Relaxed structures: Ga5AlAs6

One point defect at a time was put into Ga5AlAs6: Ga vacancy (site 2 of 5); As-on-Ga antisite (site 5 of 5); Al-on-As antisite (site 2 of 6). The perfect cell has 36 atoms. Its lattice was held, and the atoms relaxed.

A neutral Ga vacancy (site 2 of 5) in Ga5AlAs6 (P3m1), 36-atom cell, spin-polarized, relaxed in r2SCAN (VASP):
{"group": "P31m", "cell": {"a": 6.921, "c": 19.767}, "sites": [["Al", "3c", 0, 0.6685, 0.0031], ["As", "1a", 0, 0, 0.2816], ["As", "1a", 0, 0, 0.6249], ["As", "1a", 0, 0, 0.9584], ["As", "2b", "1/3", "2/3", 0.2907], ["As", "2b", "1/3", "2/3", 0.6239], ["As", "2b", "1/3", "2/3", 0.9604], ["As", "3c", 0, 0.6659, 0.792], ["As", "3c", 0, 0.6684, 0.4563], ["As", "3c", 0, 0.6851, 0.1277], ["Ga", "1a", 0, 0, 0.5], ["Ga", "1a", 0, 0, 0.8344], ["Ga", "2b", "1/3", "2/3", 0.1656], ["Ga", "2b", "1/3", "2/3", 0.4985], ["Ga", "2b", "1/3", "2/3", 0.8355], ["Ga", "3c", 0, 0.6659, 0.6671], ["Ga", "3c", 0, 0.674, 0.3302]]}

A neutral Ga vacancy (site 2 of 5) in Ga5AlAs6 (P3m1), 36-atom cell, spin-polarized, relaxed in PBE (GPAW) (doubtful):
{"group": "P31m", "cell": {"a": 7.036, "c": 20.076}, "sites": [["Al", "3c", 0, 0.6697, 0.0042], ["As", "1a", 0, 0, 0.2791], ["As", "1a", 0, 0, 0.6251], ["As", "1a", 0, 0, 0.9591], ["As", "2b", "1/3", "2/3", 0.289], ["As", "2b", "1/3", "2/3", 0.6241], ["As", "2b", "1/3", "2/3", 0.9622], ["As", "3c", 0, 0.6655, 0.7928], ["As", "3c", 0, 0.6683, 0.4557], ["As", "3c", 0, 0.6988, 0.1284], ["Ga", "1a", 0, 0, 0.4997], ["Ga", "1a", 0, 0, 0.8348], ["Ga", "2b", "1/3", "2/3", 0.1627], ["Ga", "2b", "1/3", "2/3", 0.4983], ["Ga", "2b", "1/3", "2/3", 0.8369], ["Ga", "3c", 0, 0.6658, 0.6676], ["Ga", "3c", 0, 0.675, 0.3291]]}

A neutral As-on-Ga antisite (site 5 of 5) in Ga5AlAs6 (P3m1), 36-atom cell, relaxed in r2SCAN (VASP):
{"group": "P31m", "cell": {"a": 6.921, "c": 19.767}, "sites": [["Al", "3c", 0, 0.6634, 0.0019], ["As", "1a", 0, 0, 0.2904], ["As", "1a", 0, 0, 0.625], ["As", "1a", 0, 0, 0.8339], ["As", "1a", 0, 0, 0.9683], ["As", "2b", "1/3", "2/3", 0.2926], ["As", "2b", "1/3", "2/3", 0.6222], ["As", "2b", "1/3", "2/3", 0.9585], ["As", "3c", 0, 0.6517, 0.7878], ["As", "3c", 0, 0.6637, 0.126], ["As", "3c", 0, 0.6679, 0.4575], ["Ga", "1a", 0, 0, 0.1658], ["Ga", "1a", 0, 0, 0.5003], ["Ga", "2b", "1/3", "2/3", 0.1689], ["Ga", "2b", "1/3", "2/3", 0.4981], ["Ga", "2b", "1/3", "2/3", 0.8343], ["Ga", "3c", 0, 0.6635, 0.664], ["Ga", "3c", 0, 0.6684, 0.3332]]}

A neutral As-on-Ga antisite (site 5 of 5) in Ga5AlAs6 (P3m1), 36-atom cell, relaxed in PBE (GPAW):
{"group": "P31m", "cell": {"a": 7.036, "c": 20.076}, "sites": [["Al", "3c", 0, 0.6639, 0.0019], ["As", "1a", 0, 0, 0.29], ["As", "1a", 0, 0, 0.6248], ["As", "1a", 0, 0, 0.8345], ["As", "1a", 0, 0, 0.968], ["As", "2b", "1/3", "2/3", 0.2921], ["As", "2b", "1/3", "2/3", 0.6225], ["As", "2b", "1/3", "2/3", 0.9594], ["As", "3c", 0, 0.6543, 0.7884], ["As", "3c", 0, 0.664, 0.1254], ["As", "3c", 0, 0.6677, 0.4574], ["Ga", "1a", 0, 0, 0.1653], ["Ga", "1a", 0, 0, 0.5], ["Ga", "2b", "1/3", "2/3", 0.1683], ["Ga", "2b", "1/3", "2/3", 0.4981], ["Ga", "2b", "1/3", "2/3", 0.835], ["Ga", "3c", 0, 0.664, 0.6642], ["Ga", "3c", 0, 0.6682, 0.3328]]}

A neutral Al-on-As antisite (site 2 of 6) in Ga5AlAs6 (P3m1), 36-atom cell, relaxed in r2SCAN (VASP):
{"group": "P31m", "cell": {"a": 6.921, "c": 19.767}, "sites": [["Al", "1a", 0, 0, 0.2875], ["Al", "3c", 0, 0.6644, 0.998], ["As", "1a", 0, 0, 0.6248], ["As", "1a", 0, 0, 0.9581], ["As", "2b", "1/3", "2/3", 0.291], ["As", "2b", "1/3", "2/3", 0.6267], ["As", "2b", "1/3", "2/3", 0.9562], ["As", "3c", 0, 0.6633, 0.4599], ["As", "3c", 0, 0.6652, 0.122], ["As", "3c", 0, 0.6676, 0.7914], ["Ga", "1a", 0, 0, 0.1651], ["Ga", "1a", 0, 0, 0.5003], ["Ga", "1a", 0, 0, 0.8342], ["Ga", "2b", "1/3", "2/3", 0.1652], ["Ga", "2b", "1/3", "2/3", 0.5028], ["Ga", "2b", "1/3", "2/3", 0.8325], ["Ga", "3c", 0, 0.6669, 0.3362], ["Ga", "3c", 0, 0.6681, 0.6676]]}

A neutral Al-on-As antisite (site 2 of 6) in Ga5AlAs6 (P3m1), 36-atom cell, relaxed in PBE (GPAW):
{"group": "P31m", "cell": {"a": 7.036, "c": 20.076}, "sites": [["Al", "1a", 0, 0, 0.287], ["Al", "3c", 0, 0.6643, 0.9979], ["As", "1a", 0, 0, 0.625], ["As", "1a", 0, 0, 0.9589], ["As", "2b", "1/3", "2/3", 0.2905], ["As", "2b", "1/3", "2/3", 0.627], ["As", "2b", "1/3", "2/3", 0.957], ["As", "3c", 0, 0.6634, 0.4598], ["As", "3c", 0, 0.6653, 0.1214], ["As", "3c", 0, 0.6677, 0.7919], ["Ga", "1a", 0, 0, 0.1646], ["Ga", "1a", 0, 0, 0.5002], ["Ga", "1a", 0, 0, 0.8348], ["Ga", "2b", "1/3", "2/3", 0.1646], ["Ga", "2b", "1/3", "2/3", 0.5029], ["Ga", "2b", "1/3", "2/3", 0.833], ["Ga", "3c", 0, 0.668, 0.6678], ["Ga", "3c", 0, 0.668, 0.3357]]}
